Relaxed structures: Sr2Hf3S8

In Sr2Hf3S8, one S atom in 16 (site 1 of 3) was replaced by F, Cl or Br. All runs used one cell of 26 atoms, in which the atoms and the lattice relaxed.

F substituting for S (site 1 of 3) in Sr2Hf3S8 (C2/m), 1 in 16, relaxed in r2SCAN (doubtful: the cells may differ in a second way, such as a distortion that only some of them made, so their differences needn't come from the stated change):
26
Lattice="0.0177 -7.6932 0.0446 7.1694 3.8293 -0.0303 -4.149 -0.0616 11.9992" pbc="T T T"
S 5.424 -2.1 0.512
S 5.52 2.103 0.654
Sr 3.077 -3.814 1.004
F 0.316 0.424 2.147
S 0.554 -3.864 2.652
Hf 6.16 -1.911 2.924
Hf 5.86 1.535 3.048
S 4.27 -0.254 3.219
S 4.526 -3.949 3.568
Sr 2.054 -0.074 5.126
S -0.311 -1.829 5.337
S -0.285 -6.002 5.363
Hf -2.033 -0.057 6.017
S 3.427 -2.157 6.603
S 3.417 2.017 6.597
Sr 1.022 -3.907 6.989
S -1.394 -0.047 8.446
S -1.345 -3.877 8.784
Hf -3.034 -5.674 9.044
Hf -3.055 -2.077 9.055
S 2.438 -0.063 9.324
S 2.458 -3.911 9.601
Sr 0.01 -0.009 11.038
S -2.375 -5.968 11.501
S -2.406 -1.756 11.516
Hf -4.108 -7.688 12.017

F substituting for S (site 1 of 3) in Sr2Hf3S8 (C2/m), 1 in 16, relaxed in PBEsol (doubtful: the cells may differ in a second way, such as a distortion that only some of them made, so their differences needn't come from the stated change):
26
Lattice="0.0255 -7.5943 0.0385 7.0897 3.7727 -0.0092 -4.0751 -0.0476 11.8919" pbc="T T T"
S 5.377 -2.061 0.518
S 5.447 2.061 0.659
Sr 3.077 -3.767 1.003
F 0.334 0.396 2.145
S 0.567 -3.793 2.615
Hf -0.973 -5.675 2.925
Hf 5.794 1.521 3.046
S 4.225 -0.269 3.214
S 4.473 -3.89 3.551
Sr 2.024 -0.069 5.077
S -0.255 -5.901 5.322
S -0.291 -1.814 5.302
Hf -1.996 -0.048 5.969
S 3.404 -2.111 6.548
S 3.38 1.982 6.552
Sr 1.054 -3.848 6.937
S -1.345 -0.04 8.376
S -1.287 -3.815 8.701
Hf -2.97 -5.598 8.953
Hf -3 -2.038 8.971
S 2.419 -0.068 9.264
S 2.445 -3.858 9.521
Sr 0.015 -0.001 10.947
S -2.305 -5.866 11.396
S -2.346 -1.742 11.417
Hf -4.023 -7.578 11.892

F substituting for S (site 1 of 3) in Sr2Hf3S8 (C2/m), 1 in 16, relaxed in HSE06 (doubtful: the cells may differ in a second way, such as a distortion that only some of them made, so their differences needn't come from the stated change):
26
Lattice="0.0122 -7.7149 0.0504 7.1609 3.8452 -0.0171 -4.1156 -0.0735 12.0153" pbc="T T T"
S 5.4 -2.107 0.528
S 5.498 2.124 0.678
Sr 3.061 -3.823 1.014
F 0.325 0.455 2.123
S 0.539 -3.874 2.664
Hf 6.146 -1.918 2.941
Hf 5.848 1.539 3.076
S 4.262 -0.253 3.248
S 4.53 -3.942 3.59
Sr 2.086 -0.082 5.202
S -0.282 -1.834 5.338
S -0.263 -6.033 5.369
Hf -2.005 -0.064 6.018
S 3.421 -2.191 6.641
S 3.432 2.034 6.623
Sr 1.025 -3.931 7.004
S -1.369 -0.076 8.458
S -1.335 -3.907 8.797
Hf -3.013 -5.702 9.058
Hf -3.027 -2.073 9.067
S 2.462 -0.069 9.334
S 2.473 -3.941 9.629
Sr 0.045 -0.017 11.06
S -2.338 -6.002 11.509
S -2.373 -1.762 11.528
Hf -4.081 -7.714 12.037

Cl substituting for S (site 1 of 3) in Sr2Hf3S8 (C2/m), 1 in 16, relaxed in r2SCAN:
26
Lattice="0 -7.6076 0 7.1543 3.8038 -0.018 -4.1555 0 12.2609" pbc="T T T"
S 5.466 -2.071 0.633
S 5.466 2.071 0.633
Sr 3.042 -3.804 1.025
Cl 0.656 0 2.484
S 0.594 -3.804 2.727
Hf 6.023 -1.727 3.08
Hf 6.023 1.727 3.08
S 4.311 0 3.357
S 4.445 -3.804 3.652
Sr 2.015 0 5.206
S -0.356 -5.848 5.483
S -0.356 -1.76 5.483
Hf -2.07 0 6.135
S 3.375 -2.046 6.754
S 3.375 2.046 6.754
Sr 0.976 -3.804 7.091
S -1.419 0 8.598
S -1.36 -3.804 8.925
Hf -3.063 -5.579 9.186
Hf -3.063 -2.029 9.186
S 2.388 0 9.495
S 2.362 -3.804 9.718
Sr -0.009 0 11.244
S -2.439 -5.867 11.657
S -2.439 -1.741 11.657
Hf 2.964 -3.804 12.048

Cl substituting for S (site 1 of 3) in Sr2Hf3S8 (C2/m), 1 in 16, relaxed in PBEsol:
26
Lattice="0 -7.5011 0 7.0765 3.7505 -0.0017 -4.0826 0 12.1553" pbc="T T T"
S 5.402 -2.027 0.637
S 5.402 2.027 0.637
Sr 3.037 -3.751 1.029
Cl 0.651 0 2.462
S 0.607 -3.751 2.692
Hf 5.964 -1.715 3.07
Hf 5.964 1.715 3.07
S 4.257 0 3.348
S 4.383 -3.751 3.639
Sr 1.983 0 5.157
S -0.334 -5.749 5.443
S -0.334 -1.752 5.443
Hf -2.032 0 6.088
S 3.348 -2.001 6.706
S 3.348 2.001 6.706
Sr 1.004 -3.751 7.043
S -1.364 0 8.526
S -1.3 -3.751 8.857
Hf -3.006 -5.506 9.108
Hf -3.006 -1.995 9.108
S 2.369 0 9.436
S 2.345 -3.751 9.636
Sr -0.007 0 11.151
S -2.38 -5.768 11.566
S -2.38 -1.733 11.566
Hf 2.958 -3.751 11.95

Cl substituting for S (site 1 of 3) in Sr2Hf3S8 (C2/m), 1 in 16, relaxed in HSE06:
26
Lattice="0 -7.6285 0 7.1418 3.8142 -0.0109 -4.1361 0 12.2606" pbc="T T T"
S 5.447 -2.084 0.639
S 5.447 2.084 0.639
Sr 3.033 -3.814 1.021
Cl 0.654 0 2.482
S 0.587 -3.814 2.734
Hf 6.013 -1.738 3.086
Hf 6.013 1.738 3.086
S 4.311 0 3.364
S 4.443 -3.814 3.651
Sr 2.031 0 5.232
S -0.34 -5.874 5.479
S -0.34 -1.755 5.479
Hf -2.059 0 6.134
S 3.366 -2.067 6.761
S 3.366 2.067 6.761
Sr 0.971 -3.814 7.091
S -1.411 0 8.602
S -1.362 -3.814 8.928
Hf -3.051 -5.605 9.188
Hf -3.051 -2.023 9.188
S 2.397 0 9.485
S 2.372 -3.814 9.723
Sr 0.011 0 11.251
S -2.409 -5.893 11.653
S -2.409 -1.736 11.653
Hf 2.977 -3.814 12.065

Br substituting for S (site 1 of 3) in Sr2Hf3S8 (C2/m), 1 in 16, relaxed in r2SCAN:
26
Lattice="0 -7.6261 0 7.1456 3.8131 0.0001 -4.1195 0 12.327" pbc="T T T"
S 5.449 -2.075 0.666
S 5.449 2.075 0.666
Sr 3.026 -3.813 1.037
Br 0.805 0 2.489
S 0.589 -3.813 2.738
Hf 6.015 -1.725 3.125
Hf 6.015 1.725 3.125
S 4.315 0 3.445
S 4.452 -3.813 3.696
Sr 2.037 0 5.348
S -0.343 -5.856 5.513
S -0.343 -1.77 5.513
Hf -2.04 0 6.165
S 3.391 -2.068 6.815
S 3.391 2.068 6.815
Sr 0.985 -3.813 7.129
S -1.395 0 8.638
S -1.342 -3.813 8.96
Hf -3.037 -5.592 9.226
Hf -3.037 -2.034 9.226
S 2.4 0 9.538
S 2.366 -3.813 9.764
Sr 0.017 0 11.306
S -2.424 -5.879 11.692
S -2.424 -1.747 11.692
Hf 2.961 -3.813 12.089

Br substituting for S (site 1 of 3) in Sr2Hf3S8 (C2/m), 1 in 16, relaxed in PBEsol:
26
Lattice="0 -7.5221 0 7.0654 3.7611 0.0138 -4.0497 0 12.218" pbc="T T T"
S 5.384 -2.034 0.667
S 5.384 2.034 0.667
Sr 3.018 -3.761 1.042
Br 0.799 0 2.465
S 0.599 -3.761 2.704
Hf 5.95 -1.713 3.11
Hf 5.95 1.713 3.11
S 4.251 0 3.426
S 4.386 -3.761 3.679
Sr 2.002 0 5.296
S -0.322 -5.76 5.47
S -0.322 -1.762 5.47
Hf -2.003 0 6.117
S 3.361 -2.024 6.764
S 3.361 2.024 6.764
Sr 1.009 -3.761 7.077
S -1.34 0 8.565
S -1.284 -3.761 8.89
Hf -2.982 -5.522 9.147
Hf -2.982 -2 9.147
S 2.377 0 9.474
S 2.347 -3.761 9.676
Sr 0.018 0 11.211
S -2.367 -5.784 11.6
S -2.367 -1.738 11.6
Hf 2.952 -3.761 11.985

Br substituting for S (site 1 of 3) in Sr2Hf3S8 (C2/m), 1 in 16, relaxed in HSE06:
26
Lattice="0 -7.6437 0 7.1326 3.8219 0.0047 -4.1042 0 12.3289" pbc="T T T"
S 5.431 -2.088 0.67
S 5.431 2.088 0.67
Sr 3.017 -3.822 1.034
Br 0.8 0 2.49
S 0.584 -3.822 2.747
Hf 6.004 -1.735 3.129
Hf 6.004 1.735 3.129
S 4.311 0 3.445
S 4.447 -3.822 3.693
Sr 2.051 0 5.365
S -0.329 -5.88 5.51
S -0.329 -1.763 5.51
Hf -2.033 0 6.164
S 3.378 -2.086 6.823
S 3.378 2.086 6.823
Sr 0.976 -3.822 7.13
S -1.39 0 8.643
S -1.345 -3.822 8.968
Hf -3.029 -5.617 9.23
Hf -3.029 -2.027 9.23
S 2.406 0 9.528
S 2.373 -3.822 9.769
Sr 0.033 0 11.314
S -2.397 -5.903 11.691
S -2.397 -1.741 11.691
Hf 2.97 -3.822 12.106
